SrZnNF (P4/nmm)

SrZnNF was built from BaZnPF (P4/nmm) by replacing P by N, then replacing Ba by Sr.

Method
We optimised the atoms and lattice with plane-wave PBE in Quantum ESPRESSO, keeping the symmetry. We then ran G0W0@PBE (VASP) and revPBE+D3(BJ)+U (VASP; U = 7.5 eV on Zn d) on the result. For comparison we relaxed it with the machine-learned potential PET-MAD-S 1.6.

Computing times, on virtual CPUs of a shared server
Method | k-points | One run
PBE (Quantum ESPRESSO) | 6×6×3 | 2.2 min on 1 CPU
revPBE+D3(BJ)+U (VASP) | 6×6×3 | not given
mBJ (VASP) | 6×6×3 | not given
HSE06@PBE (GPAW) | 4×4×2 | not given
G0W0@PBE (VASP) | 3×3×1 | not given
PET-MAD-S 1.6 | n/a | 1.1 s on 1 CPU
One run is the wall time to compute the 8-atom cell from scratch, at fixed geometry with those k-points, plus any analysis of its bands, orbitals and charges, which differs between methods.

The G0W0@PBE gap is rough, as its k-mesh is coarse.

Structure
{"space_group": "P4/nmm (No. 129, origin choice 1)", "abc_angstrom": [3.72, 3.72, 8.475], "angles": [90, 90, 90], "sites": [["F", "2b", 0, 0, 0.5], ["N", "2c", 0, 0.5, 0.1339], ["Zn", "2a", 0, 0, 0], ["Sr", "2c", 0.5, 0, 0.316]]}

Sr has 4 F at 2.43 Å.

Stability
At 0 K, PET-MAD-S 1.6 finds no imaginary vibration in a supercell of 32 atoms.

Properties
Property | Method and value
Band gap (eV) | PBE gives 1.21, G0W0@PBE gives 1.94, revPBE+D3(BJ)+U gives 1.62
Formation energy (eV/atom) | PBE gives −1.519, PET-MAD-S 1.6 gives −1.793
Volume per atom (Å³) | PBE gives 14.66, PET-MAD-S 1.6 gives 14.25
Bulk modulus (GPa) | PET-MAD-S 1.6 gives 85

In PBE the gap is direct; the valence edge is mainly N p.